Computed properties of LuAgSSe (R-3m)

This crystal was modelled from YAgSSe (R-3m) by replacing Y by Lu.

The DFT code relaxed the cell in r2SCAN, with the DFT code's soft PAW datasets, plane waves to 500 eV, Gaussian smearing of 0.1 eV. A copy was also relaxed with the hybrid HSE06, PBEsol and the machine-learned potential MACE-MPA-0.

Computing times, on virtual CPUs of a shared Intel Xeon server
Method | k-points | One run
r2SCAN | 9×9×9 | 2.8 min on 1 CPU
PBEsol | 9×9×9 | 2 min on 1 CPU
r2SCAN+SOC | 9×9×9 | 2.8 min on 4 CPUs
RS-DDH | 5×5×5 | 61 s on 4 CPUs
HSE06 | 9×9×9 | 62 s on 16 CPUs
MACE-MPA-0 | n/a | under 1 s on 1 CPU
One run is the wall time to compute the 8-atom cell from scratch, at fixed geometry with those k-points, plus any analysis of its bands, orbitals and charges, which differs between methods. One run of RS-DDH leaves out the run for its permittivity.

The formation energy's elemental references include the S8 molecule.

The crystal is trigonal (R-3m). Its primitive cell in POSCAR format:
LuAgSSe
1.0
4.3203 0 0
-2.1601 -3.7415 0
0 2.4943 -11.1196
S Se Lu Ag
2 2 2 2
Direct
0.6969 0.3938 0.0907
0.3031 0.6062 0.9093
0.8928 0.7856 0.6783
0.1072 0.2144 0.3217
0.6127 0.2253 0.838
0.3873 0.7747 0.162
0.8105 0.6211 0.4316
0.1895 0.3789 0.5684

Lu has 4 S at 2.62 to 2.81 and 3 Se at 3.06 Å.

Property | Method and value
Band gap (eV) | r2SCAN gives 1.81, HSE06 gives 2.26, PBEsol gives 1.33
Formation energy (eV/atom) | r2SCAN gives −1.382, HSE06 gives −1.370, PBEsol gives −1.181, MACE-MPA-0 gives −1.210
Volume per atom (Å³) | r2SCAN gives 22.47, HSE06 gives 22.67, PBEsol gives 21.61, MACE-MPA-0 gives 22.84
Bulk modulus (GPa) | PBEsol gives 74, MACE-MPA-0 gives 62
Harmonic-mean electron mass (m_e) | r2SCAN gives 0.266, HSE06 gives 0.249
Harmonic-mean hole mass (m_e) | r2SCAN gives 0.97, HSE06 gives 0.98
Shear modulus (GPa) | PBEsol gives 19, MACE-MPA-0 gives 12

In r2SCAN the gap is indirect; the valence edge is mainly Se p and S p.

At 0 K, r2SCAN finds no imaginary vibration at the zone centre.